Computed properties of Hg3Be2Se4Te (R3m)

This crystal was derived from Cd3Zn2Se4Te (R3m; itself made from CdSe by substitution) by replacing Zn by Be, then replacing Cd by Hg.

Structure relaxed by PBEsol in our DFT code. Relaxed separately: the hybrid HSE06 (our DFT code), the machine-learned potential PET-OMat-S and r2SCAN (VASP).

Computing times, on virtual CPUs of a shared AMD EPYC server
Method | k-points | One run
PBEsol (our DFT code) | 9×9×9 | 3.1 min on 1 CPU
r2SCAN (VASP) | 9×9×9 | not given
HISS (our DFT code) | 9×9×9 | 3 min on 16 CPUs
HSE06 (our DFT code) | 9×9×9 | 2.4 min on 16 CPUs
HSE06 (VASP) | 5×5×5 | not given
PET-OMat-S | n/a | under 1 s on 1 CPU
One run is the wall time to compute the 10-atom cell from scratch, at fixed geometry with those k-points, plus any analysis of its bands, orbitals and charges, which differs between methods.

A machine-learned potential finds that this structure, once disturbed, distorts and gains at least 8 meV per atom.

Formation energy (eV/atom): PBEsol gives −0.251, HSE06 gives −0.358, PET-OMat-S gives −0.239, r2SCAN gives −0.315
Volume per atom (Å³): PBEsol gives 24.86, HSE06 gives 25.41, PET-OMat-S gives 26.13, r2SCAN gives 25.54

It has no band gap in PBEsol. It has none in HSE06 either.

At 0 K, PET-OMat-S finds a vibration that is very soft or unstable.

The crystal is trigonal (R3m). Its primitive cell in extended XYZ format, in Å:
10
Lattice="0 3.5226 -2.0338 0 0 -4.0675 -17.3472 -1.1742 2.0338" pbc="T T T"
Be -0.204 0 0
Be -3.03 1.174 -2.034
Se -16.952 1.174 -2.034
Se -13.169 0 0
Se -9.414 2.348 -4.068
Se -2.413 0 0
Hg -14.343 1.174 -2.034
Hg -10.585 0 0
Hg -6.86 2.348 -4.068
Te -5.428 1.174 -2.034